Hexagonal VMnGaC from first principles

The starting structure is a calculated one from the Open Quantum Materials Database.

How was it computed?
Structure relaxed by PBEsol in the program GPAW. Also run on that structure: TASK (VASP). Relaxed separately: the machine-learned potential PET-OMat-S and r2SCAN (VASP).

Computing times, on virtual CPUs of a shared AMD EPYC server
Method | k-points | One run
PBEsol (GPAW) | 16×16×3 | 1.7 min on 8 CPUs
TASK (VASP) | 16×16×3 | not given
r2SCAN (VASP) | 16×16×3 | not given
PET-OMat-S | n/a | under 1 s on 1 CPU
PBEsol+DMFT (w2dynamics) | 20×20×4 | not given
One run is the wall time to compute the 8-atom cell from scratch, at fixed geometry with those k-points, plus any analysis of its bands, orbitals and charges, which differs between methods. DMFT's k-points and times are for primitive cells, which can have fewer atoms, and one run covers its bands and all the iterations of its loop.

The formation energy's elemental references include diamond-cubic C and antiferromagnetic fcc Mn. TASK is a meta-GGA for band gaps, whose exchange depends strongly on the kinetic energy density, with LDA correlation. The density of states is a broadened average over interpolated bands, and can be 20% or more from the value at the Fermi level itself. The spins were started parallel, and another order may lie lower.

What does the calculation predict?
Property | Method and value
Formation energy (eV/atom) | PBEsol gives −0.359, PET-OMat-S gives −0.358
Spin moment per atom (μB) | PBEsol gives 0.29, TASK gives 0.74, r2SCAN gives 0.73
Volume per atom (Å³) | PBEsol gives 11.17, PET-OMat-S gives 11.55
Bulk modulus (GPa) | PET-OMat-S gives 155
Density of states at E_F (states/eV per atom) | PBEsol gives 0.78, TASK gives 0.29, r2SCAN gives 0.35

It has no band gap in PBEsol, and the states at the Fermi level are mainly Mn d and V d. Dynamical mean-field theory (PBEsol+DMFT in w2dynamics; U = 6 eV and J = 0.76 eV on Mn d; U = 4.9 eV and J = 0.64 eV on V d) describes the paramagnet at 600 K. Such results depend on U and J. The paramagnet is a metal whose quasiparticles are damped, so its mass enhancement is rough. It has a mass enhancement of 1.9 and unscreened d moments of up to 0.9 μB.

What is known of its stability?
At 0 K, PET-OMat-S finds no imaginary vibration in a supercell of 32 atoms.

Where are the atoms?
The crystal is hexagonal, P-6m2 (No. 187), with a = 2.891 Å, c = 12.348 Å. Its sites are C 2h (1/3, 2/3, 0.2392); V 2i (2/3, 1/3, 0.3310); Mn 2g (0, 0, 0.1621); Ga 1e (2/3, 1/3, 0), 1b (0, 0, 1/2).